Relaxed structures: RhSnTe

Films of RhSnTe were cut with (001), (010), (100) or (110) faces. Each has the bulk's composition, and bare surfaces. Indices refer to the conventional cell of the ordered crystal (P21/c). The in-plane lattice was held at the bulk's, and all atoms relaxed.

RhSnTe (P21/c), relaxed in r2SCAN+rVV10:
{"group": "P2_1/c", "cell": {"a": 6.698, "b": 6.616, "c": 6.789, "beta": 117.13}, "sites": [["Rh", "4e", 0.2339, 0.5028, 0.7159], ["Sn", "4e", 0.1511, 0.1515, 0.8337], ["Te", "4e", 0.3439, 0.6284, 0.1317]]}

The (001) surface of RhSnTe (P21/c), 12.0 Å film, relaxed in r2SCAN:
24
Lattice="6.7238 0 0 0 6.6413 0 0 0 23.4903" pbc="T T F"
Te 0.305 5.857 6.511
Sn 3.669 4.473 6.902
Rh 6.004 3.484 7.214
Rh 2.568 0.048 7.497
Sn 5.02 1.08 7.606
Te 1.665 2.537 7.832
Te 5.488 4.185 9.613
Sn 2.024 5.655 9.748
Rh 4.472 6.629 10.003
Rh 1.102 3.319 10.445
Sn 3.513 2.294 10.688
Te 0.089 0.867 10.937
Te 3.998 5.774 12.554
Sn 0.574 4.347 12.802
Rh 2.984 3.322 13.045
Rh 6.338 0.012 13.488
Sn 2.062 0.986 13.742
Te 5.323 2.457 13.878
Te 2.421 4.105 15.659
Sn 5.79 5.561 15.884
Rh 1.519 6.593 15.994
Rh 4.806 3.158 16.276
Sn 0.418 2.168 16.589
Te 3.782 0.784 16.98

The (001) surface of RhSnTe (P21/c), 12.0 Å film, relaxed in PBEsol:
24
Lattice="6.6612 0 0 0 6.5889 0 0 0 23.4903" pbc="T T F"
Te 0.347 5.81 6.586
Sn 3.671 4.459 6.954
Rh 5.998 3.469 7.246
Rh 2.571 0.077 7.554
Sn 5.003 1.093 7.627
Te 1.675 2.525 7.893
Te 5.456 4.154 9.635
Sn 2.006 5.598 9.781
Rh 4.45 6.561 10.005
Rh 1.092 3.276 10.472
Sn 3.493 2.264 10.683
Te 0.083 0.863 10.959
Te 3.965 5.726 12.532
Sn 0.555 4.325 12.807
Rh 2.957 3.313 13.018
Rh 6.26 0.028 13.486
Sn 2.042 0.991 13.71
Te 5.254 2.434 13.855
Te 2.374 4.064 15.597
Sn 5.707 5.496 15.863
Rh 1.477 6.512 15.936
Rh 4.712 3.12 16.245
Sn 0.377 2.13 16.537
Te 3.702 0.778 16.905

The (001) surface of RhSnTe (P21/c), 12.0 Å film, relaxed in r2SCAN+rVV10:
24
Lattice="6.6959 0 0 0 6.6187 0 0 0 23.4903" pbc="T T F"
Te 0.319 5.834 6.538
Sn 3.664 4.452 6.92
Rh 5.995 3.468 7.231
Rh 2.572 0.049 7.519
Sn 5.014 1.075 7.622
Te 1.671 2.525 7.855
Te 5.469 4.17 9.624
Sn 2.017 5.633 9.763
Rh 4.458 6.602 10.009
Rh 1.099 3.304 10.455
Sn 3.504 2.284 10.69
Te 0.092 0.864 10.94
Te 3.978 5.754 12.55
Sn 0.565 4.334 12.801
Rh 2.97 3.314 13.035
Rh 6.307 0.017 13.482
Sn 2.053 0.986 13.728
Te 5.297 2.449 13.867
Te 2.398 4.094 15.635
Sn 5.751 5.544 15.869
Rh 1.498 6.569 15.971
Rh 4.77 3.151 16.259
Sn 0.406 2.167 16.57
Te 3.75 0.785 16.952

The (010) surface of RhSnTe (P21/c), 9.9 Å film, relaxed in r2SCAN:
18
Lattice="6.8148 0.0098 0 -3.0545 5.99 0 0 0 21.6039" pbc="T T F"
Sn -1.565 5.087 6.436
Te 3.133 2.128 6.618
Rh 0.741 1.318 7.613
Rh 3.05 4.589 7.67
Te 0.468 3.913 8.223
Sn 5.119 0.919 8.453
Sn 1.834 0.881 9.824
Te 3.942 3.936 9.963
Rh 4.156 1.427 10.833
Rh -0.396 4.572 10.771
Te -0.182 2.064 11.641
Sn 1.926 5.119 11.78
Sn -1.359 5.08 13.151
Te 3.292 2.087 13.381
Rh 0.71 1.411 13.934
Rh 3.02 4.682 13.991
Te 0.627 3.872 14.986
Sn 5.325 0.913 15.168

The (010) surface of RhSnTe (P21/c), 9.9 Å film, relaxed in PBEsol:
18
Lattice="6.767 -0.0016 0 -3.043 5.9255 0 0 0 21.6039" pbc="T T F"
Sn -1.54 5.043 6.461
Te 3.031 2.143 6.634
Rh 0.695 1.311 7.626
Rh 3.019 4.561 7.686
Te 0.483 3.875 8.256
Sn 5.032 0.926 8.462
Sn 1.789 0.871 9.832
Te 3.935 3.888 9.954
Rh 4.095 1.41 10.847
Rh -0.371 4.514 10.757
Te -0.211 2.036 11.65
Sn 1.935 5.053 11.771
Sn -1.308 4.998 13.142
Te 3.241 2.049 13.348
Rh 0.705 1.363 13.918
Rh 3.029 4.613 13.978
Te 0.693 3.781 14.97
Sn 5.264 0.881 15.143

The (010) surface of RhSnTe (P21/c), 9.9 Å film, relaxed in r2SCAN+rVV10:
18
Lattice="6.7874 -0.0006 0 -3.0513 5.9602 0 0 0 21.6039" pbc="T T F"
Sn -1.552 5.059 6.437
Te 3.116 2.113 6.62
Rh 0.732 1.311 7.618
Rh 3.034 4.566 7.673
Te 0.465 3.894 8.237
Sn 5.09 0.913 8.459
Sn 1.818 0.876 9.827
Te 3.919 3.911 9.962
Rh 4.134 1.415 10.834
Rh -0.398 4.545 10.77
Te -0.183 2.048 11.642
Sn 1.918 5.084 11.777
Sn -1.354 5.046 13.145
Te 3.271 2.066 13.367
Rh 0.702 1.394 13.931
Rh 3.004 4.649 13.986
Te 0.62 3.847 14.984
Sn 5.288 0.901 15.167

The (100) surface of RhSnTe (P21/c), 11.8 Å film, relaxed in r2SCAN:
24
Lattice="6.6413 0 0 0 6.8148 0 0 0 22.9994" pbc="T T F"
Te 0.842 0.553 6.451
Te 2.479 3.961 6.451
Rh 0.092 2.975 7.226
Rh 3.229 6.382 7.226
Sn 4.331 1.956 7.56
Sn 5.631 5.364 7.56
Sn 1.008 2.102 9.429
Sn 2.313 5.51 9.429
Rh 3.347 1.067 9.912
Rh 6.615 4.474 9.912
Te 5.784 0.15 10.565
Te 4.178 3.557 10.565
Te 2.463 0.883 12.434
Te 0.857 4.291 12.434
Rh 3.294 3.374 13.088
Rh 0.026 6.781 13.088
Sn 5.633 2.338 13.57
Sn 4.329 5.745 13.57
Sn 2.31 2.484 15.44
Sn 1.01 5.891 15.44
Rh 6.55 1.466 15.774
Rh 3.412 4.873 15.774
Te 4.163 0.479 16.548
Te 5.799 3.887 16.548

The (100) surface of RhSnTe (P21/c), 11.8 Å film, relaxed in PBEsol:
24
Lattice="6.5889 0 0 0 6.767 0 0 0 22.9994" pbc="T T F"
Te 0.851 0.632 6.522
Te 2.443 4.016 6.522
Rh 0.108 3.033 7.273
Rh 3.186 6.416 7.273
Sn 4.319 2.001 7.584
Sn 5.564 5.385 7.584
Sn 1.022 2.095 9.448
Sn 2.272 5.479 9.448
Rh 3.343 1.067 9.935
Rh 6.54 4.451 9.935
Te 5.739 0.154 10.582
Te 4.145 3.537 10.582
Te 2.444 0.872 12.417
Te 0.85 4.256 12.417
Rh 3.246 3.342 13.065
Rh 0.049 6.725 13.065
Sn 5.567 2.314 13.552
Sn 4.317 5.697 13.552
Sn 2.27 2.408 15.416
Sn 1.025 5.791 15.416
Rh 6.481 1.377 15.726
Rh 3.402 4.76 15.726
Te 4.146 0.394 16.478
Te 5.738 3.777 16.478

The (100) surface of RhSnTe (P21/c), 11.8 Å film, relaxed in r2SCAN+rVV10:
24
Lattice="6.6187 0 0 0 6.7874 0 0 0 22.9994" pbc="T T F"
Te 0.839 0.563 6.473
Te 2.47 3.957 6.473
Rh 0.092 2.977 7.244
Rh 3.218 6.371 7.244
Sn 4.318 1.962 7.577
Sn 5.61 5.356 7.577
Sn 1.006 2.095 9.439
Sn 2.304 5.488 9.439
Rh 3.338 1.065 9.92
Rh 6.59 4.459 9.92
Te 5.764 0.153 10.57
Te 4.164 3.547 10.57
Te 2.455 0.876 12.43
Te 0.855 4.269 12.43
Rh 3.281 3.358 13.08
Rh 0.029 6.751 13.08
Sn 5.613 2.328 13.56
Sn 4.315 5.721 13.56
Sn 2.301 2.46 15.423
Sn 1.008 5.854 15.423
Rh 6.527 1.445 15.756
Rh 3.401 4.839 15.756
Te 4.148 0.466 16.527
Te 5.78 3.859 16.527

The (110) surface of RhSnTe (P21/c), 8.8 Å film, relaxed in r2SCAN:
24
Lattice="6.8148 0.0066 0 -3.0545 8.9435 0 0 0 21.5766" pbc="T T F"
Te 4.05 5.582 6.456
Te 3.192 1.749 6.935
Rh 0.88 1.08 7.83
Rh -0.63 5.535 7.788
Sn 2.333 8.895 7.761
Sn 1.919 4.981 8.332
Sn -1.179 7.85 8.608
Rh 2.728 2.727 9.451
Rh 1.233 7.287 9.502
Sn 4.945 4.183 9.631
Te 0.262 2.118 10.012
Te 3.861 0.687 10.822
Te 3.65 7.317 10.754
Te 0.434 5.879 11.565
Sn 2.566 3.82 11.945
Rh 6.278 0.716 12.074
Rh 4.784 5.276 12.125
Sn 1.875 0.147 12.969
Sn 5.592 3.022 13.244
Rh -0.184 6.917 13.746
Rh 1.326 2.462 13.789
Sn 2.124 8.052 13.816
Te 4.319 6.255 14.642
Te 3.461 2.422 15.12

The (110) surface of RhSnTe (P21/c), 8.8 Å film, relaxed in PBEsol:
24
Lattice="6.767 -0.0011 0 -3.043 8.8615 0 0 0 21.5766" pbc="T T F"
Te 4.041 5.512 6.515
Te 3.189 1.799 6.973
Rh 0.885 1.127 7.843
Rh -0.602 5.49 7.825
Sn 2.325 8.823 7.763
Sn 1.908 4.911 8.366
Sn -1.175 7.813 8.605
Rh 2.72 2.665 9.473
Rh 1.222 7.224 9.499
Sn 4.908 4.141 9.636
Te 0.26 2.097 10.045
Te 3.602 7.256 10.749
Te 3.847 0.663 10.828
Te 0.422 5.823 11.531
Sn 2.541 3.778 11.941
Rh 6.227 0.695 12.077
Rh 4.73 5.254 12.104
Sn 1.858 0.107 12.972
Sn 5.542 3.008 13.21
Rh -0.203 6.793 13.733
Rh 1.284 2.43 13.751
Sn 2.081 7.957 13.813
Te 4.26 6.119 14.603
Te 3.408 2.407 15.061

The (110) surface of RhSnTe (P21/c), 8.8 Å film, relaxed in r2SCAN+rVV10:
24
Lattice="6.7874 -0.0004 0 -3.0513 8.9068 0 0 0 21.5766" pbc="T T F"
Te 4.026 5.57 6.471
Te 3.189 1.754 6.942
Rh 0.877 1.092 7.834
Rh -0.626 5.515 7.793
Sn 2.319 8.853 7.76
Sn 1.908 4.954 8.343
Sn -1.182 7.827 8.613
Rh 2.719 2.708 9.458
Rh 1.222 7.256 9.506
Sn 4.925 4.165 9.634
Te 0.256 2.112 10.018
Te 3.843 0.678 10.824
Te 3.629 7.282 10.753
Te 0.429 5.849 11.559
Sn 2.548 3.796 11.943
Rh 6.251 0.705 12.071
Rh 4.754 5.253 12.118
Sn 1.868 0.134 12.964
Sn 5.564 3.006 13.233
Rh -0.192 6.869 13.742
Rh 1.311 2.445 13.783
Sn 2.102 8.014 13.816
Te 4.283 6.206 14.634
Te 3.447 2.39 15.105
